Computed properties of SbAs3Ta4O16 (P2)

This crystal was modelled from BiNbO4 (Pnna) by replacing Bi by As, then replacing Nb by Ta, then replacing 25% of the As by Sb in an ordered pattern.

Structure relaxed by PBE in a DFT program. Also run on that structure: the hybrid HSE06. Relaxed separately: the machine-learned potential MACE-MPA-0.

Computing times, on virtual CPUs of a shared Intel Xeon (Granite Rapids) server
Method | k-points | One run
PBE | 4×2×4 | 3.5 min on 1 CPU
HSE06 | 2×1×2 | 4.1 min on 1 CPU
MACE-MPA-0 | n/a | under 1 s on 1 CPU
One run is the wall time to compute the 24-atom cell from scratch, at fixed geometry with those k-points, plus any analysis of its bands, orbitals and charges, which differs between methods.

A machine-learned potential finds that this structure, once disturbed, distorts and gains at least 13 meV per atom. A review of the runs doubts the band gap from HSE06, as the step to a band edge, which was taken from another method's bands, may not hold here.

The crystal is monoclinic, P2 (No. 3), with a = 5.546 Å, b = 5.050 Å, c = 11.869 Å, β = 90.4°. Its sites are O 2e (0.166, 0.912, 0.5897), 2e (0.826, 0.586, 0.0931), 2e (0.334, 0.089, 0.4101), 2e (0.344, 0.410, 0.0913), 2e (0.602, 0.508, 0.3016), 2e (0.594, 0.994, 0.2035), 2e (0.104, 0.503, 0.2973), 2e (0.092, 0.019, 0.1996); Ta 2e (0.130, 0.752, 0.7525), 2e (0.374, 0.256, 0.2531); Sb 1a (0, 0.299, 0); As 1b (0, 0.145, 1/2), 1c (1/2, 0.647, 0), 1d (1/2, 0.852, 1/2). Ta has 6 O at 1.88 to 2.10 Å; Sb has 4 O at 2.06 to 2.26 Å; As has 4 O at 1.83 to 2.16 Å.

Property | Method and value
Band gap (eV) | PBE gives 2.90, HSE06 gives 4.20
Formation energy (eV/atom) | PBE gives −2.139, MACE-MPA-0 gives −2.332
Volume per atom (Å³) | PBE gives 13.85, MACE-MPA-0 gives 13.95

In PBE the gap is direct; the valence edge is mainly O p; the conduction edge is mainly As p and Ta d.

At 0 K, MACE-MPA-0 finds it unstable, with imaginary vibration at the zone centre (down to 149i cm⁻¹).